Relaxed structures: TiSn2Se6

In TiSn2Se6, one Sn atom in 8 was replaced by In, Sb or Bi. All runs used one cell of 36 atoms, in which the atoms and the lattice relaxed.

TiSn2Se6 (P-3m1), relaxed in PBE+D3(BJ) (VASP):
{"group": "P-3m1", "cell": {"a": 3.744, "c": 17.958}, "sites": [["Se", "2d", "1/3", "2/3", 0.2376], ["Se", "2d", "1/3", "2/3", 0.5814], ["Se", "2d", "1/3", "2/3", 0.9196], ["Sn", "2c", 0, 0, 0.3281], ["Ti", "1a", 0, 0, 0]]}

In substituting for Sn in TiSn2Se6 (P-3m1), 1 in 8, spin-polarized, relaxed in PBE+D3(BJ) (VASP):
{"group": "P3m1", "cell": {"a": 7.481, "c": 17.886}, "sites": [["In", "1a", 0, 0, 0.6723], ["Se", "1b", "1/3", "2/3", 0.2371], ["Se", "1b", "1/3", "2/3", 0.5801], ["Se", "1b", "1/3", "2/3", 0.9221], ["Se", "1c", "2/3", "1/3", 0.0828], ["Se", "1c", "2/3", "1/3", 0.4189], ["Se", "1c", "2/3", "1/3", 0.7633], ["Se", "3d", 0.1668, 0.3336, 0.0801], ["Se", "3d", 0.167, 0.3341, 0.4192], ["Se", "3d", 0.1691, 0.3382, 0.7632], ["Se", "3d", 0.3322, 0.1661, 0.2371], ["Se", "3d", 0.3335, 0.1667, 0.9187], ["Se", "3d", 0.3369, 0.1685, 0.5803], ["Sn", "1a", 0, 0, 0.3288], ["Sn", "3d", 0.5, 0.0001, 0.6716], ["Sn", "3d", 0.5002, 0.0004, 0.3281], ["Ti", "1a", 0, 0, 0.0068], ["Ti", "3d", 0.5038, 0.0077, 0.9976]]}

Sb substituting for Sn in TiSn2Se6 (P-3m1), 1 in 8, spin-polarized, relaxed in PBE+D3(BJ) (VASP):
{"group": "P3m1", "cell": {"a": 7.487, "c": 17.951}, "sites": [["Sb", "1a", 0, 0, 0.6722], ["Se", "1b", "1/3", "2/3", 0.2374], ["Se", "1b", "1/3", "2/3", 0.5818], ["Se", "1b", "1/3", "2/3", 0.9194], ["Se", "1c", "2/3", "1/3", 0.0804], ["Se", "1c", "2/3", "1/3", 0.4187], ["Se", "1c", "2/3", "1/3", 0.7622], ["Se", "3d", 0.1667, 0.3335, 0.4185], ["Se", "3d", 0.1668, 0.3335, 0.0807], ["Se", "3d", 0.1688, 0.3376, 0.7639], ["Se", "3d", 0.333, 0.1665, 0.2374], ["Se", "3d", "1/3", "1/6", 0.9196], ["Se", "3d", 0.3376, 0.1688, 0.5801], ["Sn", "1a", 0, 0, 0.3279], ["Sn", "3d", 0.0001, 0.5, 0.3277], ["Sn", "3d", 0.5, 0.0001, 0.672], ["Ti", "1a", 0, 0, 0.9994], ["Ti", "3d", 0.0005, 0.5002, 0.0004]]}

Bi substituting for Sn in TiSn2Se6 (P-3m1), 1 in 8, spin-polarized, relaxed in PBE+D3(BJ) (VASP):
{"group": "P3m1", "cell": {"a": 7.53, "c": 17.814}, "sites": [["Bi", "1a", 0, 0, 0.6754], ["Se", "1b", "1/3", "2/3", 0.2362], ["Se", "1b", "1/3", "2/3", 0.5804], ["Se", "1b", "1/3", "2/3", 0.9242], ["Se", "1c", "2/3", "1/3", 0.0831], ["Se", "1c", "2/3", "1/3", 0.418], ["Se", "1c", "2/3", "1/3", 0.7621], ["Se", "3d", 0.1664, 0.3329, 0.0804], ["Se", "3d", 0.167, 0.334, 0.4183], ["Se", "3d", 0.1771, 0.3541, 0.7662], ["Se", "3d", 0.3323, 0.1662, 0.2365], ["Se", "3d", 0.3337, 0.1668, 0.9194], ["Se", "3d", 0.344, 0.172, 0.5782], ["Sn", "1a", 0, 0, 0.328], ["Sn", "3d", 0.5, 0, 0.3272], ["Sn", "3d", 0.5001, 0.0003, 0.6708], ["Ti", "1a", 0, 0, 0.0071], ["Ti", "3d", 0.5041, 0.0083, 0.9983]]}
